TaVN2 (Amm2)

TaVN2 was modelled from TaNbN2 (Amm2; itself made from TaN by substitution) by rearranging the Nb and Ta atoms into a pattern of space group Amm2, then replacing Nb by V.

Method
PBEsol: plane-wave DFT (VASP), gave the structure
MACE-MPA-0: machine-learned potential, relaxed for itself

Computing times, on virtual CPUs of a shared server
Method | k-points | One run
PBEsol (VASP) | 10×6×10 | 2.7 min on 4 CPUs
rSCAN (VASP) | 10×6×10 | 7.9 min on 8 CPUs
MACE-MPA-0 | n/a | under 1 s on 1 CPU
One run is the wall time to compute the 12-atom cell from scratch, at fixed geometry with those k-points, plus any analysis of its bands, orbitals and charges, which differs between methods.

The density of states is a broadened average over interpolated bands, and can be 20% or more from the value at the Fermi level itself.

Structure
The crystal is orthorhombic (Amm2). Its primitive cell in extended XYZ format, in Å:
12
Lattice="0 -2.8448 0.0005 5.52 0 0 0 1.4237 7.3309" pbc="T T T"
N 4.185 0.001 6.545
N 1.351 0.001 6.545
N 4.186 -1.422 4.111
N 1.349 -1.422 4.111
N 4.16 0 1.561
N 1.376 0 1.561
V 2.768 -1.421 7.317
V 0.008 0.001 4.93
V 0.008 -1.421 7.289
Ta 0.008 -1.422 2.442
Ta 2.768 0.001 4.948
Ta 2.768 -1.422 2.405

Properties
Formation energy (eV/atom): PBEsol gives −1.323, MACE-MPA-0 gives −0.973
Volume per atom (Å³): PBEsol gives 9.59, MACE-MPA-0 gives 9.91
Bulk modulus (GPa): MACE-MPA-0 gives 298
Density of states within 0.4 eV of E_F (states/eV per atom): PBEsol gives 0.16

It has no band gap in PBEsol, and the states at the Fermi level are mainly V d and Ta d.

Stability
At 0 K, MACE-MPA-0 finds no imaginary vibration in a supercell of 24 atoms.